Relaxed structures: La2Pd4Ga3Si

One point defect at a time was put into La2Pd4Ga3Si: Si-on-Ga antisite (4-fold site); Ga vacancy (5-fold site); Pd vacancy (site 3 of 3). The perfect cell has 30 atoms. Its lattice was held, and the atoms relaxed.

La2Pd4Ga3Si (C222), relaxed in r2SCAN+rVV10:
{"group": "C222", "cell": {"a": 6.195, "b": 6.214, "c": 9.911}, "sites": [["Ga", "2c", 0, 0.5, 0.5], ["Ga", "4k", 0.25, 0.25, 0.874], ["La", "4k", 0.25, 0.25, 0.2546], ["Pd", "2a", 0, 0, 0], ["Pd", "2b", 0, 0.5, 0], ["Pd", "4k", 0.25, 0.25, 0.6207], ["Si", "2d", 0, 0, 0.5]]}

A neutral Si-on-Ga antisite (4-fold site) in La2Pd4Ga3Si (C222), 30-atom cell, relaxed in r2SCAN:
{"group": "C222", "cell": {"a": 6.242, "b": 18.672, "c": 9.941}, "sites": [["Ga", "4h", 0, 0.3357, 0.5], ["Ga", "4k", 0.25, 0.25, 0.1269], ["Ga", "8l", 0.2484, 0.4161, 0.8737], ["La", "4k", 0.25, 0.25, 0.7433], ["La", "8l", 0.248, 0.0829, 0.2558], ["Pd", "2a", 0, 0, 0], ["Pd", "2b", 0, 0.5, 0], ["Pd", "4g", 0, 0.1667, 0], ["Pd", "4g", 0, 0.3326, 0], ["Pd", "4k", 0.25, 0.25, 0.3816], ["Pd", "8l", 0.243, 0.081, 0.6174], ["Si", "2c", 0, 0.5, 0.5], ["Si", "2d", 0, 0, 0.5], ["Si", "4h", 0, 0.1672, 0.5]]}

A neutral Si-on-Ga antisite (4-fold site) in La2Pd4Ga3Si (C222), 30-atom cell, relaxed in PBEsol:
{"group": "C222", "cell": {"a": 6.17, "b": 18.463, "c": 9.907}, "sites": [["Ga", "4h", 0, 0.3357, 0.5], ["Ga", "4k", 0.25, 0.25, 0.1286], ["Ga", "8l", 0.2486, 0.4162, 0.8719], ["La", "4k", 0.25, 0.25, 0.7437], ["La", "8l", 0.2481, 0.0829, 0.2553], ["Pd", "2a", 0, 0, 0], ["Pd", "2b", 0, 0.5, 0], ["Pd", "4g", 0, 0.1667, 0], ["Pd", "4g", 0, 0.3327, 0], ["Pd", "4k", 0.25, 0.25, 0.3812], ["Pd", "8l", 0.2429, 0.0809, 0.618], ["Si", "2c", 0, 0.5, 0.5], ["Si", "2d", 0, 0, 0.5], ["Si", "4h", 0, 0.1671, 0.5]]}

A neutral Si-on-Ga antisite (4-fold site) in La2Pd4Ga3Si (C222), 30-atom cell, relaxed in r2SCAN+rVV10:
{"group": "C222", "cell": {"a": 6.214, "b": 18.586, "c": 9.911}, "sites": [["Ga", "4h", 0, 0.3356, 0.5], ["Ga", "4k", 0.25, 0.25, 0.1272], ["Ga", "8l", 0.2485, 0.4162, 0.8733], ["La", "4k", 0.25, 0.25, 0.7438], ["La", "8l", 0.2482, 0.0829, 0.2553], ["Pd", "2a", 0, 0, 0], ["Pd", "2b", 0, 0.5, 0], ["Pd", "4g", 0, 0.1667, 0], ["Pd", "4g", 0, 0.3327, 0], ["Pd", "4k", 0.25, 0.25, 0.3812], ["Pd", "8l", 0.2432, 0.081, 0.6179], ["Si", "2c", 0, 0.5, 0.5], ["Si", "2d", 0, 0, 0.5], ["Si", "4h", 0, 0.1672, 0.5]]}

A neutral Ga vacancy (5-fold site) in La2Pd4Ga3Si (C222), 30-atom cell, relaxed in r2SCAN:
29
Lattice="4.4138 -4.4138 0 -8.8084 -4.3946 0 0 0 -9.941" pbc="T T T"
Pd 0.006 -4.407 -9.917
Ga -6.605 -4.398 -8.759
Ga -2.197 -4.454 -8.725
Ga 2.21 -4.36 -8.725
La -4.392 -2.22 -7.464
La -0.009 -2.181 -7.464
La -4.398 -6.605 -7.381
Pd -6.605 -4.398 -6.222
Pd -2.195 -4.406 -6.167
Pd 2.208 -4.409 -6.167
Ga -2.091 -6.631 -4.963
Ga 2.103 -2.184 -4.963
Si 0.006 -4.407 -4.938
Si -4.421 -4.317 -4.947
Ga -2.201 -2.201 -4.937
Si 0.02 -0.084 -4.947
Pd -4.398 -6.605 -3.95
Pd 0.039 -6.579 -3.655
Pd -0.026 -2.235 -3.655
La -6.605 -4.398 -2.506
La -2.254 -4.448 -2.495
La 2.266 -4.366 -2.495
Ga -0.094 -6.633 -1.117
Ga 0.107 -2.182 -1.117
Pd -6.32 -6.565 -0.101
Pd -2.476 -6.645 -0.101
Pd -4.409 -8.719 -0.038
Pd -4.387 -4.49 -0.038
Pd -2.201 -2.201 -0.011

A neutral Ga vacancy (5-fold site) in La2Pd4Ga3Si (C222), 30-atom cell, relaxed in PBEsol:
29
Lattice="4.3625 -4.3625 0 -8.7089 -4.3464 0 0 0 -9.907" pbc="T T T"
Pd 0.005 -4.357 -9.88
Ga -2.175 -4.409 -8.68
Ga -6.53 -4.349 -8.718
Ga 2.186 -4.305 -8.68
La -4.349 -6.53 -7.367
La -4.355 -2.204 -7.436
La 0.003 -2.148 -7.436
Pd -2.175 -4.36 -6.155
Pd 2.186 -4.354 -6.155
Pd -6.53 -4.349 -6.196
Ga -2.117 -6.55 -4.937
Si 0.005 -4.357 -4.931
Si -4.367 -4.309 -4.925
Ga -2.176 -2.176 -4.934
Ga 2.128 -2.164 -4.937
Si 0.015 -0.043 -4.925
Pd -4.349 -6.53 -3.803
Pd 0.026 -6.515 -3.661
Pd -0.015 -2.2 -3.661
La -2.216 -4.381 -2.482
La -6.53 -4.349 -2.488
La 2.227 -4.333 -2.482
Ga -0.097 -6.551 -1.135
Ga 0.108 -2.163 -1.135
Pd -4.362 -8.618 -0.058
Pd -2.469 -6.569 -0.133
Pd -6.23 -6.492 -0.133
Pd -4.336 -4.443 -0.058
Pd -2.176 -2.176 -0.01

A neutral Ga vacancy (5-fold site) in La2Pd4Ga3Si (C222), 30-atom cell, relaxed in r2SCAN+rVV10:
29
Lattice="4.3938 -4.3938 0 -8.768 -4.3741 0 0 0 -9.9106" pbc="T T T"
Pd 0.007 -4.387 -9.886
Ga -6.574 -4.377 -8.73
Ga -2.189 -4.434 -8.695
Ga 2.202 -4.34 -8.695
La -4.377 -6.574 -7.362
La -4.376 -2.211 -7.445
La -0.004 -2.17 -7.445
Pd -6.574 -4.377 -6.204
Pd -2.187 -4.388 -6.153
Pd 2.2 -4.387 -6.153
Ga -2.092 -6.599 -4.944
Si 0.007 -4.387 -4.926
Si -4.4 -4.307 -4.93
Ga -2.19 -2.19 -4.927
Ga 2.105 -2.175 -4.944
Si 0.02 -0.074 -4.93
Pd -4.377 -6.574 -3.896
Pd 0.039 -6.55 -3.644
Pd -0.026 -2.225 -3.644
La -6.574 -4.377 -2.494
La -2.243 -4.426 -2.482
La 2.256 -4.348 -2.482
Ga -0.092 -6.602 -1.119
Ga 0.105 -2.173 -1.119
Pd -2.465 -6.614 -0.11
Pd -6.29 -6.535 -0.11
Pd -4.388 -8.675 -0.047
Pd -4.367 -4.474 -0.047
Pd -2.19 -2.19 -0.012

A neutral Pd vacancy (site 3 of 3) in La2Pd4Ga3Si (C222), 30-atom cell, relaxed in r2SCAN:
29
Lattice="4.4138 -4.4138 0 -8.8084 -4.3946 0 0 0 -9.941" pbc="T T T"
Ga -6.605 -4.398 -8.693
Ga -2.188 -4.369 -8.66
Ga 2.201 -4.446 -8.66
La -4.398 -6.605 -7.554
La -0.045 -6.637 -7.401
La 0.057 -2.178 -7.401
Pd -2.181 -4.509 -6.11
Pd -6.605 -4.398 -6.065
Pd 2.194 -4.306 -6.11
Si -4.406 -8.691 -5
Si -4.389 -4.519 -5
Si 0.006 -4.407 -4.985
Ga -2.201 -2.201 -5.028
Ga -5.967 -6.599 -4.631
Ga -2.829 -6.61 -4.631
Pd -0.134 -6.677 -3.942
Pd 0.147 -2.137 -3.942
La 2.183 -4.465 -2.565
La -2.17 -4.35 -2.565
La -6.605 -4.398 -2.47
Ga -4.398 -6.605 -1.272
Ga 0.007 -6.599 -1.331
Ga 0.006 -2.216 -1.331
Pd -4.385 -4.384 -0.052
Pd -0.016 -0.017 -0.052
Pd -2.174 -6.579 -0.001
Pd 0.006 -4.407 -0.034
Pd -2.201 -2.201 -0.033
Pd 2.186 -2.236 -0.001

A neutral Pd vacancy (site 3 of 3) in La2Pd4Ga3Si (C222), 30-atom cell, relaxed in PBEsol:
29
Lattice="4.3625 -4.3625 0 -8.7089 -4.3464 0 0 0 -9.907" pbc="T T T"
Ga 2.181 -4.391 -8.612
Ga -6.53 -4.349 -8.645
Ga -2.17 -4.324 -8.612
La -4.349 -6.53 -7.515
La -4.405 -2.198 -7.39
La 0.053 -2.153 -7.39
Pd -2.157 -4.466 -6.086
Pd 2.168 -4.248 -6.086
Pd -6.53 -4.349 -6.045
Si -4.359 -8.612 -4.963
Si -4.339 -4.449 -4.963
Si 0.005 -4.357 -4.961
Ga -2.176 -2.176 -4.998
Ga -5.928 -6.518 -4.613
Ga -2.77 -6.542 -4.613
Pd -0.156 -6.59 -3.92
Pd 0.167 -2.124 -3.92
La 2.158 -4.43 -2.547
La -2.147 -4.284 -2.547
La -6.53 -4.349 -2.447
Ga -4.349 -6.53 -1.376
Ga -0.009 -6.528 -1.337
Ga 0.02 -2.186 -1.337
Pd -4.338 -4.357 -0.058
Pd 4.349 -4.357 -0.058
Pd -2.178 -6.508 -0.012
Pd 0.005 -4.357 -0.026
Pd -2.176 -2.176 -0.036
Pd 2.188 -2.207 -0.012

A neutral Pd vacancy (site 3 of 3) in La2Pd4Ga3Si (C222), 30-atom cell, relaxed in r2SCAN+rVV10:
29
Lattice="4.3938 -4.3938 0 -8.768 -4.3741 0 0 0 -9.9106" pbc="T T T"
Ga -6.574 -4.377 -8.663
Ga 2.192 -4.425 -8.628
Ga -2.179 -4.35 -8.628
La -4.377 -6.574 -7.532
La -4.438 -2.214 -7.384
La 0.057 -2.166 -7.384
Pd -2.17 -4.491 -6.092
Pd -6.574 -4.377 -6.05
Pd 2.183 -4.283 -6.092
Si -4.386 -8.651 -4.977
Si -4.369 -4.498 -4.977
Si 0.007 -4.387 -4.967
Ga -2.19 -2.19 -5.009
Ga -5.945 -6.567 -4.618
Ga -2.81 -6.582 -4.618
Pd -0.139 -6.646 -3.926
Pd 0.153 -2.129 -3.926
La 2.173 -4.449 -2.551
La -2.16 -4.325 -2.551
La -6.574 -4.377 -2.456
Ga -4.377 -6.574 -1.304
Ga 0.004 -6.571 -1.328
Ga 0.009 -2.203 -1.328
Pd -4.364 -4.372 -0.054
Pd -0.017 -0.009 -0.054
Pd -2.171 -6.549 -0.005
Pd 0.007 -4.387 -0.03
Pd -2.19 -2.19 -0.032
Pd 2.184 -2.226 -0.005
